Relaxed structures: V4CrMn3

Films of V4CrMn3 with (110) faces were cut to different thicknesses. Each has the bulk's composition, and bare surfaces. The in-plane lattice was held at the bulk's, and all atoms relaxed.

The (110) surface of V4CrMn3 (P4/mmm), 4.0 Å film, relaxed in r2SCAN:
16
Lattice="11.4781 0 0 0 4.0479 0 0 0 15.0119" pbc="T T F"
V 4.33 2.024 6.54
V 7.148 2.024 6.54
Cr 0 0 6.616
V 1.481 2.024 6.565
V 9.998 2.024 6.565
Mn 2.881 0 6.666
Mn 5.739 0 6.669
Mn 8.597 0 6.666
Mn 2.881 2.024 8.346
Mn 5.739 2.024 8.343
Mn 8.597 2.024 8.346
V 1.481 0 8.447
V 9.998 0 8.447
Cr 0 2.024 8.396
V 4.33 0 8.472
V 7.148 0 8.472

The (110) surface of V4CrMn3 (P4/mmm), 4.0 Å film, relaxed in PBEsol:
16
Lattice="11.405 0 0 0 4.0248 0 0 0 15.0119" pbc="T T F"
V 4.302 2.012 6.547
V 7.103 2.012 6.547
Cr 0 0 6.632
V 1.468 2.012 6.562
V 9.937 2.012 6.562
Mn 2.859 0 6.667
Mn 5.703 0 6.662
Mn 8.546 0 6.667
Mn 2.859 2.012 8.345
Mn 5.703 2.012 8.349
Mn 8.546 2.012 8.345
V 1.468 0 8.45
V 9.937 0 8.45
Cr 0 2.012 8.38
V 4.302 0 8.465
V 7.103 0 8.465

The (110) surface of V4CrMn3 (P4/mmm), 6.0 Å film, spin-polarized, relaxed in r2SCAN (doubtful):
24
Lattice="11.4781 0 0 0 4.0479 0 0 0 17.0239" pbc="T T F"
V 1.407 2.024 6.268
V 4.297 2.024 6.274
V 7.181 2.024 6.274
V 10.071 2.024 6.268
Cr 0 0 6.418
Mn 2.871 0 6.452
Mn 5.739 0 6.454
Mn 8.607 0 6.452
V 1.427 0 8.512
V 4.303 0 8.512
V 7.175 0 8.512
V 10.051 0 8.512
Cr 0 2.024 8.512
Mn 2.87 2.024 8.512
Mn 5.739 2.024 8.512
Mn 8.608 2.024 8.512
Cr 0 0 10.606
Mn 2.871 0 10.572
Mn 5.739 0 10.57
Mn 8.607 0 10.572
V 4.297 2.024 10.75
V 7.181 2.024 10.75
V 1.407 2.024 10.756
V 10.071 2.024 10.756

The (110) surface of V4CrMn3 (P4/mmm), 6.0 Å film, spin-polarized, relaxed in PBEsol (doubtful):
24
Lattice="11.405 0 0 0 4.0248 0 0 0 17.0239" pbc="T T F"
Cr 0 0 6.519
V 1.449 2.012 6.498
V 4.283 2.012 6.49
V 7.122 2.012 6.49
V 9.956 2.012 6.498
Mn 2.858 0 6.606
Mn 5.703 0 6.607
Mn 8.547 0 6.606
V 1.435 0 8.512
V 4.283 0 8.512
V 7.122 0 8.512
V 9.97 0 8.512
Cr 0 2.012 8.512
Mn 2.875 2.012 8.512
Mn 5.703 2.012 8.512
Mn 8.53 2.012 8.512
Mn 2.858 0 10.418
Mn 5.703 0 10.417
Mn 8.547 0 10.418
Cr 0 0 10.505
V 1.449 2.012 10.526
V 4.283 2.012 10.534
V 7.122 2.012 10.534
V 9.956 2.012 10.526

The (110) surface of V4CrMn3 (P4/mmm), 8.0 Å film, relaxed in r2SCAN:
32
Lattice="11.4781 0 0 0 4.0479 0 0 0 19.0358" pbc="T T F"
Cr 0 0 6.474
V 1.454 2.024 6.506
V 4.302 2.024 6.504
V 7.176 2.024 6.504
V 10.024 2.024 6.506
Mn 2.862 0 6.617
Mn 5.739 0 6.634
Mn 8.617 0 6.617
V 1.451 0 8.49
V 4.314 0 8.497
V 7.164 0 8.497
V 10.027 0 8.49
Cr 0 2.024 8.477
Mn 2.888 2.024 8.5
Mn 5.739 2.024 8.512
Mn 8.59 2.024 8.5
Mn 2.888 0 10.536
Mn 5.739 0 10.524
Mn 8.59 0 10.536
V 1.451 2.024 10.546
V 4.314 2.024 10.539
V 7.164 2.024 10.539
V 10.027 2.024 10.546
Cr 0 0 10.559
Mn 2.862 2.024 12.419
Mn 5.739 2.024 12.402
Mn 8.617 2.024 12.419
V 1.454 0 12.53
V 4.302 0 12.532
V 7.176 0 12.532
V 10.024 0 12.53
Cr 0 2.024 12.561

The (110) surface of V4CrMn3 (P4/mmm), 8.0 Å film, relaxed in PBEsol:
32
Lattice="11.405 0 0 0 4.0248 0 0 0 19.0358" pbc="T T F"
Cr 0 0 6.507
V 1.45 2.012 6.519
V 4.28 2.012 6.514
V 7.125 2.012 6.514
V 9.955 2.012 6.519
Mn 2.848 0 6.634
Mn 8.557 0 6.634
Mn 5.703 0 6.651
V 1.439 0 8.498
V 4.285 0 8.502
V 7.12 0 8.502
V 9.966 0 8.498
Cr 0 2.012 8.487
Mn 2.867 2.012 8.509
Mn 5.703 2.012 8.519
Mn 8.538 2.012 8.509
Cr 0 0 10.549
Mn 2.867 0 10.527
Mn 5.703 0 10.517
Mn 8.538 0 10.527
V 1.439 2.012 10.538
V 4.285 2.012 10.533
V 7.12 2.012 10.533
V 9.966 2.012 10.538
Mn 2.848 2.012 12.402
Mn 5.703 2.012 12.385
Mn 8.557 2.012 12.402
V 1.45 0 12.517
V 4.28 0 12.522
V 7.125 0 12.522
V 9.955 0 12.517
Cr 0 2.012 12.529

The (110) surface of V4CrMn3 (P4/mmm), 10.1 Å film, relaxed in r2SCAN:
40
Lattice="11.4781 0 0 0 4.0479 0 0 0 21.0478" pbc="T T F"
Cr 0 0 6.457
V 1.459 2.024 6.503
V 4.307 2.024 6.509
V 7.171 2.024 6.509
V 10.019 2.024 6.503
Mn 2.87 0 6.609
Mn 5.739 0 6.629
Mn 8.608 0 6.609
V 1.45 0 8.488
V 4.314 0 8.497
V 7.165 0 8.497
V 10.028 0 8.488
Cr 0 2.024 8.463
Mn 2.889 2.024 8.501
Mn 5.739 2.024 8.509
Mn 8.589 2.024 8.501
Cr 0 0 10.524
Mn 2.888 0 10.524
Mn 5.739 0 10.524
Mn 8.59 0 10.524
V 1.448 2.024 10.524
V 4.306 2.024 10.524
V 7.172 2.024 10.524
V 10.03 2.024 10.524
Mn 2.889 2.024 12.547
Mn 5.739 2.024 12.539
Mn 8.589 2.024 12.547
V 1.45 0 12.56
V 4.314 0 12.551
V 7.165 0 12.551
V 10.028 0 12.56
Cr 0 2.024 12.585
Mn 2.87 0 14.438
Mn 5.739 0 14.419
Mn 8.608 0 14.438
V 1.459 2.024 14.545
V 4.307 2.024 14.538
V 7.171 2.024 14.538
V 10.019 2.024 14.545
Cr 0 0 14.591

The (110) surface of V4CrMn3 (P4/mmm), 10.1 Å film, relaxed in PBEsol:
40
Lattice="11.405 0 0 0 4.0248 0 0 0 21.0478" pbc="T T F"
Cr 0 0 6.498
V 1.451 2.012 6.523
V 4.282 2.012 6.521
V 7.123 2.012 6.521
V 9.954 2.012 6.523
Mn 2.852 0 6.637
Mn 8.553 0 6.637
Mn 5.703 0 6.657
V 1.437 0 8.502
V 4.285 0 8.508
V 7.12 0 8.508
V 9.968 0 8.502
Cr 0 2.012 8.478
Mn 2.869 2.012 8.512
Mn 5.703 2.012 8.52
Mn 8.536 2.012 8.512
Cr 0 0 10.524
Mn 2.867 0 10.524
Mn 5.703 0 10.524
Mn 8.538 0 10.524
V 1.437 2.012 10.524
V 4.279 2.012 10.524
V 7.126 2.012 10.524
V 9.968 2.012 10.524
V 1.437 0 12.546
V 4.285 0 12.539
V 7.12 0 12.539
V 9.968 0 12.546
Mn 2.869 2.012 12.535
Mn 5.703 2.012 12.527
Mn 8.536 2.012 12.535
Cr 0 2.012 12.57
Mn 2.852 0 14.411
Mn 5.703 0 14.391
Mn 8.553 0 14.411
Cr 0 0 14.549
V 1.451 2.012 14.525
V 4.282 2.012 14.526
V 7.123 2.012 14.526
V 9.954 2.012 14.525
